Computed properties of TaMo2Pt (P42/mmc)

TaMo2Pt was modelled from TiMo2Pt (P42/mmc; itself made from Mo3Pt by substitution) by replacing Ti by Ta.

The geometry is from r2SCAN (our DFT code, 500 eV cutoff) under symmetry constraints. Values from PBEsol (our DFT code) and the machine-learned potential PET-MAD-S 1.6 follow a separate relaxation.

Computing times, on virtual CPUs of a shared Intel Xeon (Granite Rapids) server
Method | k-points | One run
r2SCAN (our DFT code) | 8×8×8 | 3.5 min on 1 CPU
r2SCAN (GPAW) | 8×8×8 | not given
PBEsol (our DFT code) | 8×8×8 | 82 s on 1 CPU
r2SCAN+SOC (our DFT code) | 8×8×8 | 8 min on 2 CPUs
PET-MAD-S 1.6 | n/a | under 1 s on 1 CPU
One run is the wall time to compute the 8-atom cell from scratch, at fixed geometry with those k-points, plus any analysis of its bands, orbitals and charges, which differs between methods.

The density of states is a broadened average over interpolated bands, and can be 20% or more from the value at the Fermi level itself.

The crystal is tetragonal (P42/mmc). Its primitive cell in fractional coordinates:
a, b, c = 5.013, 5.013, 5.112 Å; α, β, γ = 90°, 90°, 90°
Ta 0 0 0.25
Ta 0 0 0.75
Mo 0.2482 0.5 0.5
Mo 0.7518 0.5 0.5
Mo 0.5 0.2482 0
Mo 0.5 0.7518 0
Pt 0 0.5 0
Pt 0.5 0 0.5

Formation energy (eV/atom): r2SCAN gives −0.215, PBEsol gives −0.218, PET-MAD-S 1.6 gives −0.225
Volume per atom (Å³): r2SCAN gives 16.06, PBEsol gives 15.79, PET-MAD-S 1.6 gives 16.00
Bulk modulus (GPa): PBEsol gives 272, PET-MAD-S 1.6 gives 215
Density of states at E_F (states/eV per atom): r2SCAN gives 1.08, PBEsol gives 1.13
Shear modulus (GPa): PBEsol gives 98, PET-MAD-S 1.6 gives 77
Debye temperature from elasticity (K): PBEsol gives 342, PET-MAD-S 1.6 gives 304
Highest phonon at Γ (cm⁻¹): PBEsol gives 269, PET-MAD-S 1.6 gives 260

It has no band gap in r2SCAN.

At 0 K, PBEsol finds an imaginary vibration in a supercell of 96 atoms, which may only come from too few k-points.